Hf3VN4 (Pm-3m)

This crystal was built from Hf3TiN4 (Pm-3m; itself made from HfN by substitution) by replacing Ti by V.

We optimised the atoms and lattice with plane-wave PBEsol in our DFT code, keeping the symmetry. We then ran the hybrid HSE06 (our DFT code) and LDA (GPAW) on the result. For comparison we relaxed it with the machine-learned potential PET-OMat-S.

Computing times, on virtual CPUs of a shared Intel Xeon (Granite Rapids) server
Method | k-points | One run
PBEsol (our DFT code) | 9×9×9 | 69 s on 1 CPU
LDA (GPAW) | 9×9×9 | not given
HSE06 (our DFT code) | 5×5×5 | 81 s on 4 CPUs
PET-OMat-S | n/a | under 1 s on 1 CPU
One run is the wall time to compute the 8-atom cell from scratch, at fixed geometry with those k-points, plus any analysis of its bands, orbitals and charges, which differs between methods.

The density of states is a broadened average over interpolated bands, and can be 20% or more from the value at the Fermi level itself. Bulk Hf3VN4 was computed with parallel spins. At its relaxed geometry under PBEsol, the lower of two antiparallel starts ends about 65 meV per magnetic atom lower, so the moment, gap and stability given are not the ground state's.

data_Hf3VN4
_symmetry_space_group_name_H-M 'Pm-3m'
_symmetry_Int_Tables_number 221
_cell_length_a 4.434
_cell_length_b 4.434
_cell_length_c 4.434
_cell_angle_alpha 90
_cell_angle_beta 90
_cell_angle_gamma 90
loop_
_atom_site_label
_atom_site_fract_x
_atom_site_fract_y
_atom_site_fract_z
N1 0 0.5 0.5
N2 0 0 0
V1 0.5 0.5 0.5
Hf1 0 0 0.5

At 0 K, PBEsol finds no imaginary vibration at the zone centre.

Property | Method and value
Formation energy (eV/atom) | PBEsol gives −1.655, PET-OMat-S gives −1.602
Spin moment per atom (μB) | PBEsol gives 0.22, HSE06 gives 0.34, LDA gives 0.16
Volume per atom (Å³) | PBEsol gives 10.90, PET-OMat-S gives 11.17
Bulk modulus (GPa) | PBEsol gives 273, PET-OMat-S gives 256
Density of states at E_F (states/eV per atom) | PBEsol gives 0.45, LDA gives 0.52
Shear modulus (GPa) | PBEsol gives 173, PET-OMat-S gives 145

It has no band gap in PBEsol, and the states at the Fermi level are mainly V d and Hf d.